Cubic Rb2LiLuCl6 from first principles

The starting structure is a calculated one from the Alexandria database (agm002283532).

r2SCAN: meta-GGA DFT (our DFT code), gave the structure
PBEsol: plane-wave DFT (our DFT code), relaxed for itself
MACE-MPA-0: machine-learned potential, relaxed for itself

Computing times, on virtual CPUs of a shared AMD EPYC server
Method | k-points | One run
r2SCAN (our DFT code) | 4×4×4 | 23 s on 1 CPU
r2SCAN (GPAW) | 4×4×4 | not given
PBEsol (our DFT code) | 4×4×4 | 13 s on 1 CPU
mBJ (VASP) | 4×4×4 | not given
DD-r2SCANH (VASP) | 2×2×2 | not given
HSE06 (VASP) | 2×2×2 | not given
MACE-MPA-0 | n/a | under 1 s on 1 CPU
One run is the wall time to compute the 10-atom cell from scratch, at fixed geometry with those k-points, plus any analysis of its bands, orbitals and charges, which differs between methods. One run of DD-r2SCANH (VASP) leaves out the run for its permittivity.

The crystal is cubic, Fm-3m (No. 225), with a = 10.253 Å. Its sites are Li 4a (0, 0, 0); Cl 24e (0, 0, 0.2494); Rb 8c (1/4, 1/4, 1/4); Lu 4b (0, 0, 1/2). Li has 6 Cl at 2.56 Å; Lu has 6 Cl at 2.57 Å.

At 0 K, PBEsol finds it unstable, with imaginary vibration at the zone centre (down to 29i cm⁻¹).

Method | Formation energy (eV/atom) | Bulk modulus (GPa) | Shear modulus (GPa)
r2SCAN | −2.408 | n/a | n/a
PBEsol | −2.151 | 24 | 13
MACE-MPA-0 | −2.224 | 20 | 8